Relaxed structures: Ag6NiF8

One point defect at a time was put into Ag6NiF8: F vacancy (1-fold site); He interstitial. The perfect cell has 30 atoms. Its lattice was held, and the atoms relaxed.

Ag6NiF8 (R-3), spin-polarized, relaxed in PBEsol:
{"group": "R-3", "cell": {"a": 7.05, "c": 13.899}, "sites": [["Ag", "18f", 0.0184, 0.4286, 0.0944], ["F", "6c", 0, 0, 0.3404], ["F", "18f", 0.038, 0.2451, 0.918], ["Ni", "3a", 0, 0, 0]]}

A neutral He interstitial in Ag6NiF8 (R-3), 30-atom cell, spin-polarized, relaxed in PBEsol:
{"group": "R3", "cell": {"a": 7.05, "c": 27.798}, "sites": [["Ag", "9b", 0.0135, 0.4251, 0.9498], ["Ag", "9b", 0.0461, 0.4386, 0.4501], ["Ag", "9b", 0.0864, 0.7394, 0.3765], ["Ag", "9b", 0.091, 0.7426, 0.879], ["F", "3a", 0, 0, 0.1778], ["F", "3a", 0, 0, 0.3257], ["F", "3a", 0, 0, 0.668], ["F", "3a", 0, 0, 0.8343], ["F", "9b", 0.029, 0.2477, 0.0371], ["F", "9b", 0.0402, 0.2451, 0.5374], ["F", "9b", 0.1252, 0.703, 0.6236], ["F", "9b", 0.1312, 0.7167, 0.1221], ["He", "3a", 0, 0, 0.0976], ["Ni", "3a", 0, 0, 0.4962], ["Ni", "3a", 0, 0, 0.9976]]}
